Relaxed structures: CaCN2

Superlattices of CaCN2 and ZnCN2 were built with (0001) interfaces. Each has n planes of Ca and then n of Zn, and n was varied. Each stands free: its atoms and lattice relaxed, so the two kinds of layer share one in-plane lattice. The two pure crystals are given unstrained, in the same structure.

CaCN2 (R-3m), relaxed in WC (GPAW):
{"group": "R-3m", "cell": {"a": 3.659, "c": 14.756}, "sites": [["C", "3b", 0, 0, 0.5], ["Ca", "3a", 0, 0, 0], ["N", "6c", 0, 0, 0.4165]]}

CaCN2 (R-3m), relaxed in rSCAN (VASP):
{"group": "R-3m", "cell": {"a": 3.672, "c": 14.801}, "sites": [["C", "3b", 0, 0, 0.5], ["Ca", "3a", 0, 0, 0], ["N", "6c", 0, 0, 0.4171]]}

CaZnC2N4 (R-3m), 1 + 1 superlattice, unstable to distortion according to a learned potential, relaxed in PBEsol (Quantum ESPRESSO):
{"group": "R-3m", "cell": {"a": 3.429, "c": 28.93}, "sites": [["C", "6c", 0, 0, 0.2544], ["Ca", "3b", 0, 0, 0.5], ["N", "6c", 0, 0, 0.2119], ["N", "6c", 0, 0, 0.2972], ["Zn", "3a", 0, 0, 0]]}

CaZnC2N4 (R-3m), 2 + 2 superlattice, relaxed in r2SCAN (VASP):
{"group": "R-3m", "cell": {"a": 3.451, "c": 58.062}, "sites": [["C", "3a", 0, 0, 0], ["C", "3b", 0, 0, 0.5], ["C", "6c", 0, 0, 0.2453], ["Ca", "6c", 0, 0, 0.3774], ["N", "6c", 0, 0, 0.0211], ["N", "6c", 0, 0, 0.2241], ["N", "6c", 0, 0, 0.2664], ["N", "6c", 0, 0, 0.4788], ["Zn", "6c", 0, 0, 0.1273]]}

CaZnC2N4 (R-3m), 2 + 2 superlattice, relaxed in PBEsol (Quantum ESPRESSO):
{"group": "R-3m", "cell": {"a": 3.427, "c": 57.859}, "sites": [["C", "3a", 0, 0, 0], ["C", "3b", 0, 0, 0.5], ["C", "6c", 0, 0, 0.2454], ["Ca", "6c", 0, 0, 0.3773], ["N", "6c", 0, 0, 0.0213], ["N", "6c", 0, 0, 0.224], ["N", "6c", 0, 0, 0.2667], ["N", "6c", 0, 0, 0.4786], ["Zn", "6c", 0, 0, 0.1273]]}

ZnCN2 (R-3m), relaxed in rSCAN (VASP):
{"group": "R-3m", "cell": {"a": 3.231, "c": 14.005}, "sites": [["C", "3b", 0, 0, 0.5], ["N", "6c", 0, 0, 0.4125], ["Zn", "3a", 0, 0, 0]]}
